Relaxed structures: CuGa2Te4

The outermost plane of Te on both faces of a (101) film of CuGa2Te4 was replaced by S or Se. The film has 14 atoms in its cell. They relaxed, at the in-plane lattice that an earlier step gave it.

A (101) film of CuGa2Te4, about 10 Å thick (on the ordered crystal's own axes), relaxed in PBEsol:
14
Lattice="5.6842 0 0 -2.8421 6.724 0 0 0 22.0703" pbc="T T F"
Te -1.156 4.075 6.446
Te 1.33 6.313 7.534
Ga -0.422 1.992 7.638
Cu 2.964 4.463 8.374
Te 1.47 2.593 9.323
Ga 2.823 0.348 9.684
Te -1.326 4.956 10.466
Te 4.359 1.288 11.605
Ga 2.823 5.895 12.386
Te 1.47 3.651 12.747
Cu 2.964 1.78 13.696
Ga -0.422 4.252 14.433
Te -1.512 6.655 14.536
Te 4.528 2.168 15.624

A (101) film of CuGa2Te4, about 10 Å thick (on the ordered crystal's own axes), relaxed in r2SCAN:
14
Lattice="5.6842 0 0 -2.8421 6.724 0 0 0 22.0703" pbc="T T F"
Te -1.28 3.941 6.254
Ga -0.378 1.996 7.525
Te 1.364 6.36 7.519
Cu 3.001 4.455 8.286
Te 1.473 2.57 9.233
Ga 2.845 0.355 9.669
Te -1.341 4.983 10.428
Te 4.343 1.26 11.643
Ga 2.845 5.888 12.401
Te 1.473 3.673 12.837
Cu 3.001 1.789 13.784
Ga -0.378 4.247 14.545
Te -1.478 6.608 14.552
Te 4.405 2.303 15.817

A (101) film of CuGa2Te4, about 10 Å thick (on the ordered crystal's own axes), with S for the outermost Te, relaxed in PBEsol:
14
Lattice="5.6842 0 0 -2.8421 6.724 0 0 0 22.1773" pbc="T T F"
S -1.335 3.688 6.781
Te 1.435 6.233 7.632
Ga -0.493 1.947 7.75
Cu 3.064 4.335 8.434
Te 1.452 2.514 9.402
Ga 2.862 0.288 9.714
Te -1.301 4.92 10.567
Te 4.383 1.323 11.611
Ga 2.862 5.956 12.463
Te 1.452 3.729 12.775
Cu 3.064 1.908 13.743
Ga -0.493 4.296 14.427
Te 1.435 0.01 14.545
S 4.349 2.555 15.396

A (101) film of CuGa2Te4, about 10 Å thick (on the ordered crystal's own axes), with S for the outermost Te, relaxed in r2SCAN:
14
Lattice="5.6842 0 0 -2.8421 6.724 0 0 0 22.1773" pbc="T T F"
S -1.357 3.673 6.67
Ga -0.465 1.971 7.644
Te 1.429 6.28 7.577
Cu 3.079 4.349 8.357
Te 1.456 2.505 9.313
Ga 2.872 0.299 9.686
Te -1.331 4.962 10.53
Te 4.353 1.281 11.648
Ga 2.872 5.944 12.491
Te 1.456 3.739 12.864
Cu 3.079 1.894 13.82
Ga -0.465 4.272 14.533
Te -1.413 6.688 14.601
S 4.327 2.57 15.507

A (101) film of CuGa2Te4, about 10 Å thick (on the ordered crystal's own axes), with Se for the outermost Te, relaxed in PBEsol:
14
Lattice="5.6842 0 0 -2.8421 6.724 0 0 0 22.1773" pbc="T T F"
Se -1.259 3.843 6.665
Te 1.395 6.268 7.616
Ga -0.469 1.968 7.726
Cu 3.021 4.389 8.437
Te 1.458 2.545 9.394
Ga 2.847 0.311 9.722
Te -1.309 4.933 10.551
Te 4.376 1.311 11.626
Ga 2.847 5.932 12.455
Te 1.458 3.699 12.784
Cu 3.021 1.854 13.74
Ga -0.469 4.276 14.451
Te -1.447 6.699 14.562
Se 4.425 2.401 15.512

A (101) film of CuGa2Te4, about 10 Å thick (on the ordered crystal's own axes), with Se for the outermost Te, relaxed in r2SCAN:
14
Lattice="5.6842 0 0 -2.8421 6.724 0 0 0 22.1773" pbc="T T F"
Se -1.327 3.775 6.526
Ga -0.434 1.983 7.621
Te 1.406 6.309 7.574
Cu 3.046 4.392 8.359
Te 1.463 2.528 9.306
Ga 2.863 0.318 9.698
Te -1.333 4.968 10.515
Te 4.351 1.275 11.663
Ga 2.863 5.925 12.479
Te 1.463 3.715 12.871
Cu 3.046 1.852 13.818
Ga -0.434 4.261 14.557
Te -1.436 6.659 14.604
Se 4.357 2.468 15.651
